Relaxed structures: AgCo3CuAl3

In AgCo3CuAl3, a fraction x of the Cu atoms was replaced by Ir. Every composition used one cell of 16 atoms with 2 of these sites, and the atoms and the lattice relaxed.

Ag2Co6CuIrAl6 (I4mm), spin-polarized, unstable to distortion according to a learned potential, relaxed in PBEsol:
{"group": "I4mm", "cell": {"a": 4.297, "c": 22.563}, "sites": [["Ag", "2a", 0, 0, 0.2529], ["Ag", "2a", 0, 0, 0.7529], ["Al", "2a", 0, 0, 0.1059], ["Al", "2a", 0, 0, 0.6059], ["Al", "4b", 0, 0.5, 0.1805], ["Al", "4b", 0, 0.5, 0.3308], ["Co", "2a", 0, 0, 0.386], ["Co", "2a", 0, 0, 0.8811], ["Co", "4b", 0, 0.5, 0.0597], ["Co", "4b", 0, 0.5, 0.4417], ["Cu", "2a", 0, 0, 0.497], ["Ir", "2a", 0, 0, 0.9927]]}

AgCo3IrAl3 (P4mm), spin-polarized, relaxed in r2SCAN:
{"group": "P4mm", "cell": {"a": 3.081, "c": 11.387}, "sites": [["Ag", "1b", 0.5, 0.5, 0.505], ["Al", "1a", 0, 0, 0.3632], ["Al", "1a", 0, 0, 0.6583], ["Al", "1b", 0.5, 0.5, 0.2181], ["Co", "1a", 0, 0, 0.1219], ["Co", "1a", 0, 0, 0.8787], ["Co", "1b", 0.5, 0.5, 0.7626], ["Ir", "1b", 0.5, 0.5, 0.9922]]}

AgCo3IrAl3 (P4mm), spin-polarized, relaxed in PBEsol:
{"group": "P4mm", "cell": {"a": 3.053, "c": 11.313}, "sites": [["Ag", "1a", 0, 0, 0.5054], ["Al", "1a", 0, 0, 0.2152], ["Al", "1b", 0.5, 0.5, 0.3629], ["Al", "1b", 0.5, 0.5, 0.6599], ["Co", "1a", 0, 0, 0.7624], ["Co", "1b", 0.5, 0.5, 0.1255], ["Co", "1b", 0.5, 0.5, 0.8798], ["Ir", "1a", 0, 0, 0.989]]}
